Relaxed structures: Hf4CN

In Hf4CN, one N atom in 6 was replaced by B, O or P. All runs used one cell of 36 atoms, in which the atoms and the lattice relaxed.

B substituting for N in Hf4CN (I41md), 1 in 6, relaxed in r2SCAN:
36
Lattice="0 7.6073 0 7.6133 0 0 -3.8066 3.8037 -9.9601" pbc="T T T"
B 3.807 3.804 -9.952
Hf -2.261 7.607 -9.958
Hf 2.261 7.607 -9.958
C 0 3.804 -8.308
Hf 3.807 5.37 -8.253
Hf 0 6.071 -8.297
N 3.807 7.607 -8.314
Hf 0 9.143 -8.297
Hf 3.807 9.845 -8.253
Hf -2.256 7.607 -6.684
Hf 2.256 7.607 -6.684
Hf -1.542 3.804 -6.619
Hf 1.542 3.804 -6.619
C 3.807 3.804 -6.634
N 0 7.607 -6.637
Hf 3.807 2.261 -4.96
N 0 3.804 -4.974
Hf 3.807 5.346 -4.96
Hf 0 6.05 -5.032
C 3.807 7.607 -5.024
Hf 0 9.165 -5.032
Hf 1.548 3.804 -3.354
Hf 6.066 3.804 -3.354
C 0 7.607 -3.415
N 3.807 3.804 -3.302
Hf 2.267 7.607 -3.333
Hf 5.346 7.607 -3.333
Hf 0 1.555 -1.744
Hf 3.807 2.254 -1.701
C 0 3.804 -1.677
Hf 3.807 5.353 -1.701
Hf 0 6.052 -1.744
N 3.807 7.607 -1.689
C 3.807 3.804 -0.047
Hf 2.291 7.607 -0.038
Hf 5.323 7.607 -0.038

B substituting for N in Hf4CN (I41md), 1 in 6, relaxed in PBEsol:
36
Lattice="0 7.5628 0 7.568 0 0 -3.784 3.7814 -9.8864" pbc="T T T"
B 3.784 3.781 -9.881
N 3.784 7.563 -8.251
C 0 3.781 -8.243
Hf 3.784 5.342 -8.19
Hf 0 6.034 -8.237
Hf 0 9.091 -8.237
Hf 3.784 9.783 -8.19
Hf -1.535 3.781 -6.574
Hf 1.535 3.781 -6.574
C 3.784 3.781 -6.581
Hf -2.241 7.563 -6.631
N 0 7.563 -6.593
Hf 2.241 7.563 -6.631
Hf 0 6.014 -4.996
C 3.784 7.563 -4.984
Hf 0 9.112 -4.996
Hf 3.784 2.247 -4.923
N 0 3.781 -4.938
Hf 3.784 5.316 -4.923
C 0 7.563 -3.386
Hf 1.541 3.781 -3.328
N 3.784 3.781 -3.282
Hf 6.027 3.781 -3.328
Hf 2.251 7.563 -3.309
Hf 5.317 7.563 -3.309
Hf 0 1.548 -1.732
Hf 3.784 2.24 -1.687
C 0 3.781 -1.668
Hf 3.784 5.323 -1.687
Hf 0 6.015 -1.732
N 3.784 7.563 -1.68
Hf 1.534 3.781 0
C 3.784 3.781 -0.042
Hf 6.034 3.781 0
Hf 2.279 7.563 -0.036
Hf 5.289 7.563 -0.036

O substituting for N in Hf4CN (I41md), 1 in 6, relaxed in r2SCAN:
36
Lattice="0 7.5836 0 7.5896 0 0 -3.7948 3.7918 -9.8873" pbc="T T T"
O 3.795 3.792 -9.876
Hf -2.262 7.584 -9.885
Hf 2.262 7.584 -9.885
C 0 3.792 -8.287
Hf 3.795 5.359 -8.265
Hf 3.795 9.808 -8.265
Hf 0 6.05 -8.238
N 3.795 7.584 -8.222
Hf 0 9.118 -8.238
Hf -1.539 3.792 -6.6
Hf 1.539 3.792 -6.6
C 3.795 3.792 -6.637
Hf -2.245 7.584 -6.623
N 0 7.584 -6.582
Hf 2.245 7.584 -6.623
Hf 0 6.035 -4.979
C 3.795 7.584 -4.975
Hf 0 9.132 -4.979
Hf 3.795 2.255 -4.946
N 0 3.792 -4.945
Hf 3.795 5.328 -4.946
Hf 1.55 3.792 -3.344
N 3.795 3.792 -3.289
Hf 6.04 3.792 -3.344
C 0 7.584 -3.338
Hf 2.256 7.584 -3.282
Hf 5.334 7.584 -3.282
Hf 0 1.554 -1.657
Hf 3.795 2.245 -1.685
C 0 3.792 -1.703
Hf 3.795 5.338 -1.685
Hf 0 6.03 -1.657
N 3.795 7.584 -1.63
C 3.795 3.792 -0.042
Hf 2.259 7.584 -0.035
Hf 5.33 7.584 -0.035

O substituting for N in Hf4CN (I41md), 1 in 6, relaxed in PBEsol:
36
Lattice="0 7.5391 0 7.5451 0 0 -3.7726 3.7696 -9.8155" pbc="T T T"
O 3.773 3.77 -9.807
C 0 3.77 -8.224
Hf 3.773 5.329 -8.203
Hf 0 6.013 -8.18
N 3.773 7.539 -8.167
Hf 0 9.066 -8.18
Hf 3.773 9.749 -8.203
Hf -1.531 3.77 -6.553
Hf 1.531 3.77 -6.553
C 3.773 3.77 -6.586
Hf -2.23 7.539 -6.573
Hf 2.23 7.539 -6.573
N 0 7.539 -6.537
Hf 3.773 2.241 -4.912
N 0 3.77 -4.911
Hf 3.773 5.298 -4.912
Hf 0 5.998 -4.941
C 3.773 7.539 -4.937
Hf 0 9.08 -4.941
Hf 1.543 3.77 -3.316
N 3.773 3.77 -3.269
Hf 6.003 3.77 -3.316
C 0 7.539 -3.31
Hf 2.242 7.539 -3.26
Hf 5.303 7.539 -3.26
Hf 3.773 2.231 -1.671
C 0 3.77 -1.687
Hf 3.773 5.308 -1.671
Hf 0 1.544 -1.646
Hf 0 5.995 -1.646
N 3.773 7.539 -1.621
Hf 1.526 3.77 0
C 3.773 3.77 -0.038
Hf 6.019 3.77 0
Hf 2.243 7.539 -0.034
Hf 5.302 7.539 -0.034

P substituting for N in Hf4CN (I41md), 1 in 6, relaxed in r2SCAN:
36
Lattice="0 7.6452 0 7.6521 0 0 -3.8261 3.8226 -10.0044" pbc="T T T"
Hf -2.268 7.645 -10.001
Hf 2.268 7.645 -10.001
C 0 3.823 -8.316
Hf 0 6.107 -8.339
N 3.826 7.645 -8.345
Hf 0 9.183 -8.339
Hf 3.826 5.455 -8.187
Hf 3.826 9.835 -8.187
Hf -2.264 7.645 -6.684
N 0 7.645 -6.673
Hf 2.264 7.645 -6.684
Hf -1.548 3.823 -6.648
Hf 1.548 3.823 -6.648
C 3.826 3.823 -6.647
Hf 0 6.079 -5.057
Hf 0 9.211 -5.057
Hf 3.826 2.27 -4.982
N 0 3.823 -5.016
Hf 3.826 5.376 -4.982
C 3.826 7.645 -5.024
Hf 1.554 3.823 -3.393
Hf 6.098 3.823 -3.393
C 0 7.645 -3.447
Hf 2.282 7.645 -3.35
Hf 5.37 7.645 -3.35
N 3.826 3.823 -3.317
Hf 0 1.614 -1.855
Hf 0 6.031 -1.855
Hf 3.826 2.277 -1.707
C 0 3.823 -1.684
Hf 3.826 5.369 -1.707
N 3.826 7.645 -1.719
C 3.826 3.823 -0.046
P 0 7.645 -0.003
Hf 2.39 7.645 -0.037
Hf 5.262 7.645 -0.037

P substituting for N in Hf4CN (I41md), 1 in 6, relaxed in PBEsol:
36
Lattice="0 7.6003 0 7.6078 0 0 -3.8039 3.8002 -9.9316" pbc="T T T"
Hf -2.258 7.6 -9.93
Hf 2.258 7.6 -9.93
C 0 3.8 -8.253
Hf 0 6.07 -8.28
N 3.804 7.6 -8.279
Hf 0 9.13 -8.28
Hf 3.804 5.425 -8.124
Hf 3.804 9.776 -8.124
Hf -1.541 3.8 -6.604
Hf 1.541 3.8 -6.604
C 3.804 3.8 -6.591
Hf -2.249 7.6 -6.634
N 0 7.6 -6.628
Hf 2.249 7.6 -6.634
N 0 3.8 -4.98
Hf 0 6.042 -5.024
C 3.804 7.6 -4.987
Hf 0 9.159 -5.024
Hf 3.804 2.256 -4.942
Hf 3.804 5.345 -4.942
Hf 1.547 3.8 -3.365
Hf 6.06 3.8 -3.365
C 0 7.6 -3.422
N 3.804 3.8 -3.296
Hf 2.266 7.6 -3.325
Hf 5.342 7.6 -3.325
Hf 0 1.605 -1.843
Hf 0 5.995 -1.843
Hf 3.804 2.262 -1.693
C 0 3.8 -1.679
Hf 3.804 5.338 -1.693
N 3.804 7.6 -1.712
C 3.804 3.8 -0.042
P 0 7.6 -0.003
Hf 2.378 7.6 -0.036
Hf 5.23 7.6 -0.036
